Cubic Li4Ag8Zn3Ga from first principles

This crystal was built from LiAg2Al (Fm-3m) by replacing Al by Ga, then replacing 75% of the Ga by Zn in an ordered pattern.

How was it computed?
PBEsol: plane-wave DFT (GPAW), gave the structure
SevenNet-0: machine-learned potential, relaxed for itself

Computing times, on virtual CPUs of a shared server
Method | k-points | One run
PBEsol (GPAW) | 5×5×5 | 2.4 min on 2 CPUs
SevenNet-0 | n/a | under 1 s on 1 CPU
One run is the wall time to compute the 16-atom cell from scratch, at fixed geometry with those k-points, plus any analysis of its bands, orbitals and charges, which differs between methods.

The density of states is a broadened average over interpolated bands, and can be 20% or more from the value at the Fermi level itself. A review of the runs doubts the density of states from PBEsol (GPAW), as the k-mesh, or the interpolation on it, may be too coarse.

Where are the atoms?
The crystal is cubic (Pm-3m). Its primitive cell in POSCAR format:
Li4Ag8Zn3Ga
1.0
0 -6.2176 0
0 0 6.2176
-6.2176 0 0
Li Ga Zn Ag
4 1 3 8
Direct
0 0 0
0 0.5 0.5
0.5 0 0.5
0.5 0.5 0
0.5 0.5 0.5
0.5 0 0
0 0.5 0
0 0 0.5
0.7509 0.2491 0.7509
0.7509 0.7509 0.2491
0.2491 0.2491 0.2491
0.2491 0.7509 0.7509
0.2491 0.7509 0.2491
0.2491 0.2491 0.7509
0.7509 0.7509 0.7509
0.7509 0.2491 0.2491

What does the calculation predict?
Property | PBEsol | SevenNet-0
Formation energy (eV/atom) | −0.198 | −0.214
Volume per atom (Å³) | 15.02 | 16.06
Bulk modulus (GPa) | n/a | 69
Density of states within 0.4 eV of E_F (states/eV per atom) | 0.30 | n/a

It has no band gap in PBEsol.

What is known of its stability?
At 0 K, SevenNet-0 finds no imaginary vibration at the zone centre.